Relaxed structures: Ta3CN2

The C and N atoms of Ta3CN2 were arranged in different patterns on the sites that they share. All patterns used one cell of 12 atoms with 6 of these sites, and the atoms and the lattice relaxed.

Ta3CN2 (Imm2), Imm2 order with 50% unlike pairs, relaxed in PBEsol (VASP):
{"group": "Imm2", "cell": {"a": 2.961, "b": 5.722, "c": 15.369}, "sites": [["C", "2b", 0, 0.5, 0.113], ["C", "2b", 0, 0.5, 0.4444], ["N", "2a", 0, 0, 0.1107], ["N", "2a", 0, 0, 0.4422], ["N", "2a", 0, 0, 0.7778], ["N", "2b", 0, 0.5, 0.7786], ["Ta", "4d", 0, 0.2482, 0.6667], ["Ta", "4d", 0, 0.2489, 0.9997], ["Ta", "4d", 0, 0.251, 0.3336]]}

Ta3CN2 (Amm2), relaxed in PBEsol (VASP):
{"group": "Amm2", "cell": {"a": 2.865, "b": 2.959, "c": 15.362}, "sites": [["C", "2a", 0, 0, 0.5566], ["N", "2a", 0, 0, 0.2237], ["N", "2a", 0, 0, 0.8867], ["Ta", "2b", 0.5, 0, 0.0005], ["Ta", "2b", 0.5, 0, 0.3327], ["Ta", "2b", 0.5, 0, 0.6666]]}

Ta3CN2 (Imm2), Imm2 order with 33% unlike pairs, relaxed in PBEsol (VASP):
{"group": "Imm2", "cell": {"a": 2.959, "b": 5.723, "c": 15.377}, "sites": [["C", "2a", 0, 0, 0.1122], ["C", "2b", 0, 0.5, 0.4437], ["N", "2a", 0, 0, 0.4427], ["N", "2a", 0, 0, 0.7779], ["N", "2b", 0, 0.5, 0.1111], ["N", "2b", 0, 0.5, 0.7786], ["Ta", "4d", 0, 0.2476, 0.9997], ["Ta", "4d", 0, 0.251, 0.3335], ["Ta", "4d", 0, 0.2517, 0.6668]]}
